Relaxed structures: Mo2SSe2Te

Biaxial strain was applied to Mo2SSe2Te in the (0001) plane. Positive strain is tensile. The atoms and the rest of the lattice relaxed, so that the only stress is the imposed one.

Mo2SSe2Te (P3m1), relaxed in rev-vdW-DF2 (Quantum ESPRESSO):
{"group": "P3m1", "cell": {"a": 3.326, "c": 13.118}, "sites": [["Mo", "1a", 0, 0, 0.2587], ["Mo", "1b", "1/3", "2/3", 0.7529], ["S", "1a", 0, 0, 0.8675], ["Se", "1a", 0, 0, 0.6247], ["Se", "1b", "1/3", "2/3", 0.3843], ["Te", "1b", "1/3", "2/3", 0.1119]]}

Mo2SSe2Te (P3m1), +1% biaxial strain in the (0001) plane, relaxed in r2SCAN+rVV10 (VASP):
{"group": "P3m1", "cell": {"a": 3.362, "c": 13.116}, "sites": [["Mo", "1a", 0, 0, 0.2588], ["Mo", "1b", "1/3", "2/3", 0.7522], ["S", "1a", 0, 0, 0.8654], ["Se", "1a", 0, 0, 0.6258], ["Se", "1b", "1/3", "2/3", 0.3827], ["Te", "1b", "1/3", "2/3", 0.1152]]}

Mo2SSe2Te (P3m1), +1% biaxial strain in the (0001) plane, relaxed in rev-vdW-DF2 (Quantum ESPRESSO):
{"group": "P3m1", "cell": {"a": 3.359, "c": 13.052}, "sites": [["Mo", "1a", 0, 0, 0.2587], ["Mo", "1b", "1/3", "2/3", 0.7528], ["S", "1a", 0, 0, 0.8673], ["Se", "1a", 0, 0, 0.6248], ["Se", "1b", "1/3", "2/3", 0.384], ["Te", "1b", "1/3", "2/3", 0.1123]]}

Mo2SSe2Te (P3m1), +2% biaxial strain in the (0001) plane, relaxed in r2SCAN+rVV10 (VASP):
{"group": "P3m1", "cell": {"a": 3.395, "c": 13.055}, "sites": [["Mo", "1a", 0, 0, 0.2588], ["Mo", "1b", "1/3", "2/3", 0.7521], ["S", "1a", 0, 0, 0.8651], ["Se", "1a", 0, 0, 0.626], ["Se", "1b", "1/3", "2/3", 0.3824], ["Te", "1b", "1/3", "2/3", 0.1156]]}

Mo2SSe2Te (P3m1), +2% biaxial strain in the (0001) plane, relaxed in rev-vdW-DF2 (Quantum ESPRESSO):
{"group": "P3m1", "cell": {"a": 3.393, "c": 12.995}, "sites": [["Mo", "1a", 0, 0, 0.2587], ["Mo", "1b", "1/3", "2/3", 0.7529], ["S", "1a", 0, 0, 0.8671], ["Se", "1a", 0, 0, 0.625], ["Se", "1b", "1/3", "2/3", 0.3836], ["Te", "1b", "1/3", "2/3", 0.1127]]}

Mo2SSe2Te (P3m1), +3% biaxial strain in the (0001) plane, relaxed in r2SCAN+rVV10 (VASP):
{"group": "P3m1", "cell": {"a": 3.429, "c": 12.997}, "sites": [["Mo", "1a", 0, 0, 0.2588], ["Mo", "1b", "1/3", "2/3", 0.7521], ["S", "1a", 0, 0, 0.8649], ["Se", "1a", 0, 0, 0.626], ["Se", "1b", "1/3", "2/3", 0.3821], ["Te", "1b", "1/3", "2/3", 0.116]]}

Mo2SSe2Te (P3m1), +3% biaxial strain in the (0001) plane, relaxed in rev-vdW-DF2 (Quantum ESPRESSO):
{"group": "P3m1", "cell": {"a": 3.426, "c": 12.941}, "sites": [["Mo", "1a", 0, 0, 0.2587], ["Mo", "1b", "1/3", "2/3", 0.7528], ["S", "1a", 0, 0, 0.8667], ["Se", "1a", 0, 0, 0.6252], ["Se", "1b", "1/3", "2/3", 0.3833], ["Te", "1b", "1/3", "2/3", 0.1132]]}

Mo2SSe2Te (P3m1), +3% biaxial strain in the (0001) plane, other dimensions held, relaxed in r2SCAN+rVV10 (VASP):
{"group": "P3m1", "cell": {"a": 3.429, "c": 13.178}, "sites": [["Mo", "1a", 0, 0, 0.2588], ["Mo", "1b", "1/3", "2/3", 0.7519], ["S", "1a", 0, 0, 0.8633], ["Se", "1a", 0, 0, 0.6275], ["Se", "1b", "1/3", "2/3", 0.3806], ["Te", "1b", "1/3", "2/3", 0.1178]]}

Mo2SSe2Te (P3m1), +3% biaxial strain in the (0001) plane, other dimensions held, relaxed in rev-vdW-DF2 (Quantum ESPRESSO):
{"group": "P3m1", "cell": {"a": 3.426, "c": 13.114}, "sites": [["Mo", "1a", 0, 0, 0.2587], ["Mo", "1b", "1/3", "2/3", 0.7527], ["S", "1a", 0, 0, 0.8653], ["Se", "1a", 0, 0, 0.6266], ["Se", "1b", "1/3", "2/3", 0.3818], ["Te", "1b", "1/3", "2/3", 0.1149]]}
